Relaxed structures: Ga3AlN3P

In Ga3AlN3P, every P atom was replaced by As or Sb. Each began in the structure of Ga3AlN3P, and the atoms and the lattice relaxed within its symmetry.

Ga3AlN3As (R3m), relaxed in r2SCAN:
{"group": "R3m", "cell": {"a": 6.73, "c": 8.323}, "sites": [["Al", "3a", 0, 0, 0.0277], ["As", "3a", 0, 0, 0.7533], ["Ga", "9b", 0.0301, 0.515, 0.9914], ["N", "9b", 0.0089, 0.5045, 0.7482]]}

Ga3AlN3As (R3m), relaxed in PBEsol:
{"group": "R3m", "cell": {"a": 6.729, "c": 8.318}, "sites": [["Al", "3a", 0, 0, 0.0286], ["As", "3a", 0, 0, 0.7535], ["Ga", "9b", 0.0307, 0.5154, 0.9912], ["N", "9b", 0.0083, 0.5042, 0.7481]]}

Ga3AlN3Sb (R3m), relaxed in PBEsol:
{"group": "R3m", "cell": {"a": 6.88, "c": 8.615}, "sites": [["Al", "3a", 0, 0, 0.0394], ["Ga", "9b", 0.0453, 0.5227, 0.9865], ["N", "9b", 0.0107, 0.5054, 0.7487], ["Sb", "3a", 0, 0, 0.7549]]}

Ga3AlN3As (R3m), held on the lattice of Ga3AlN3P, relaxed in r2SCAN:
{"group": "R3m", "cell": {"a": 6.66, "c": 8.222}, "sites": [["Al", "3a", 0, 0, 0.028], ["As", "3a", 0, 0, 0.7531], ["Ga", "9b", 0.0307, 0.5154, 0.9915], ["N", "9b", 0.0087, 0.5044, 0.7482]]}

Ga3AlN3As (R3m), held on the lattice of Ga3AlN3P, relaxed in PBEsol:
{"group": "R3m", "cell": {"a": 6.659, "c": 8.216}, "sites": [["Al", "3a", 0, 0, 0.0289], ["As", "3a", 0, 0, 0.7533], ["Ga", "9b", 0.0314, 0.5157, 0.9912], ["N", "9b", 0.0081, 0.5041, 0.748]]}
